Relaxed structures: Cd2OSe

Films of Cd2OSe with (110) faces were cut to different thicknesses. Each has the bulk's composition, and bare surfaces. Indices refer to the conventional cell of the ordered crystal (Cmc21). The in-plane lattice was held at the bulk's, and all atoms relaxed.

Cd2OSe (Cmc21), relaxed in r2SCAN:
{"group": "Cmc2_1", "cell": {"a": 3.767, "b": 13.793, "c": 6.261}, "sites": [["Cd", "4a", 0, 0.0579, 0.4991], ["Cd", "4a", 0, 0.3334, 0.5796], ["O", "4a", 0, 0.081, 0.1545], ["Se", "4a", 0, 0.3227, 0.1498]]}

Cd2OSe (Cmc21), relaxed in PBEsol:
{"group": "Cmc2_1", "cell": {"a": 3.732, "b": 13.741, "c": 6.216}, "sites": [["Cd", "4a", 0, 0.0603, 0.5027], ["Cd", "4a", 0, 0.3349, 0.5762], ["O", "4a", 0, 0.0795, 0.155], ["Se", "4a", 0, 0.3193, 0.1491]]}

The (110) surface of Cd2OSe (Cmc21), 3.6 Å film, relaxed in r2SCAN:
8
Lattice="6.2598 0 0 0 7.1503 0 0 0 15.4127" pbc="T T F"
Se 4.228 5.159 6.135
Cd 3.207 0.08 7.241
O 1.118 0.244 7.404
Cd 0.105 5.567 7.501
Cd 3.235 3.548 7.912
O 4.247 1.72 8.009
Cd 0.077 1.885 8.171
Se 1.098 3.956 9.278

The (110) surface of Cd2OSe (Cmc21), 3.6 Å film, relaxed in PBEsol:
8
Lattice="6.2164 0 0 0 7.1195 0 0 0 15.4127" pbc="T T F"
Se 4.205 5.155 6.14
Cd 3.188 0.083 7.252
O 1.103 0.232 7.393
Cd 0.101 5.525 7.525
Cd 3.21 3.551 7.888
O 4.211 1.725 8.02
Cd 0.08 1.873 8.161
Se 1.096 3.921 9.273

The (110) surface of Cd2OSe (Cmc21), 7.2 Å film, relaxed in r2SCAN:
16
Lattice="6.2598 0 0 0 7.1503 0 0 0 19.0144" pbc="T T F"
Se 4.11 5.392 5.933
Cd 0.096 5.788 7.081
Cd 3.223 0.293 7.252
O 1.118 0.439 7.307
Cd 3.572 3.978 8.087
O 4.115 1.903 8.399
Cd 0.034 1.699 8.624
Se 1.046 4.144 8.921
Se 4.176 5.953 10.094
Cd 3.164 1.249 10.39
O 0.985 1.044 10.615
Cd 0.442 6.12 10.927
O 4.248 2.508 11.708
Cd 0.093 2.655 11.763
Cd 3.226 4.309 11.933
Se 0.98 4.705 13.081

The (110) surface of Cd2OSe (Cmc21), 7.2 Å film, relaxed in PBEsol:
16
Lattice="6.2164 0 0 0 7.1195 0 0 0 19.0144" pbc="T T F"
Se 4.097 5.353 5.948
Cd 0.063 5.755 7.183
Cd 3.2 0.236 7.3
O 1.104 0.432 7.305
Cd 3.521 3.922 8.042
O 4.096 1.878 8.397
Cd 0.052 1.705 8.622
Se 1.061 4.125 8.983
Se 4.169 5.929 10.031
Cd 3.161 1.229 10.392
O 0.988 1.057 10.617
Cd 0.413 6.132 10.972
O 4.213 2.502 11.71
Cd 0.092 2.698 11.714
Cd 3.171 4.299 11.832
Se 0.989 4.701 13.067

The (110) surface of Cd2OSe (Cmc21), 10.8 Å film, relaxed in r2SCAN:
24
Lattice="6.2598 0 0 0 7.1503 0 0 0 22.6161" pbc="T T F"
Se 4.044 4.693 6.286
O 4.078 1.382 7.325
Cd 6.237 4.841 7.503
Cd 3.077 6.7 7.624
Cd 6.025 0.944 7.711
O 1.038 6.511 8.355
Cd 3.736 3.175 8.492
Se 1.127 2.899 8.739
Se 4.24 6.351 10.15
Cd 0.633 6.463 10.556
O 4.209 2.958 10.671
Cd 0.049 2.709 11.166
Cd 3.179 1.221 11.45
O 1.079 0.972 11.945
Cd 3.763 4.617 12.06
Se 1.11 4.729 12.466
Se 4.257 1.031 13.877
Cd 0.606 0.755 14.124
O 4.167 4.569 14.261
Cd 2.895 2.986 14.905
Cd 6.207 4.38 14.992
Cd 3.108 6.239 15.113
O 0.948 2.548 15.291
Se 0.914 6.387 16.33

The (110) surface of Cd2OSe (Cmc21), 10.8 Å film, relaxed in PBEsol:
24
Lattice="6.2164 0 0 0 7.1195 0 0 0 22.6161" pbc="T T F"
Se 4.02 4.631 6.314
O 4.042 1.344 7.295
Cd 6.16 4.821 7.595
Cd 3.061 6.628 7.634
Cd 5.973 0.937 7.77
O 1.04 6.481 8.401
Cd 3.71 3.124 8.485
Se 1.127 2.875 8.764
Se 4.218 6.304 10.139
O 4.188 2.923 10.65
Cd 0.617 6.456 10.592
Cd 0.069 2.728 11.17
Cd 3.177 1.185 11.446
O 1.08 0.99 11.966
Cd 3.725 4.576 12.024
Se 1.11 4.728 12.478
Se 4.235 1.038 13.852
Cd 0.601 0.789 14.131
O 4.149 4.552 14.215
Cd 2.864 2.976 14.846
Cd 6.169 4.404 14.982
Cd 3.052 6.211 15.021
O 0.934 2.569 15.321
Se 0.912 6.401 16.302
